Relaxed structures: BN

A uniaxial stress strained BN along [001]. Positive strain is tensile. The atoms and the rest of the lattice relaxed, so that the only stress is the imposed one.

BN (Fmm2), -1% uniaxial strain along [001], relaxed in rev-vdW-DF2 (VASP):
{"group": "Fmm2", "cell": {"a": 2.518, "b": 6.543, "c": 4.301}, "sites": [["B", "4a", 0, 0, 0.9994], ["N", "4a", 0, 0, 0.3339]]}

BN (Fmm2), -2% uniaxial strain along [001], relaxed in rev-vdW-DF2 (VASP):
{"group": "Fmm2", "cell": {"a": 2.525, "b": 6.528, "c": 4.258}, "sites": [["B", "4a", 0, 0, 0.9989], ["N", "4a", 0, 0, 0.3344]]}

BN (Fmm2), -3% uniaxial strain along [001], relaxed in rev-vdW-DF2 (VASP):
{"group": "Fmm2", "cell": {"a": 2.531, "b": 6.514, "c": 4.214}, "sites": [["B", "4a", 0, 0, 0.9983], ["N", "4a", 0, 0, 0.335]]}

BN (Fmm2), -3% uniaxial strain along [001], other dimensions held, relaxed in rev-vdW-DF2 (VASP):
{"group": "Fmm2", "cell": {"a": 2.512, "b": 6.558, "c": 4.214}, "sites": [["B", "4a", 0, 0, 0.9986], ["N", "4a", 0, 0, 0.3347]]}
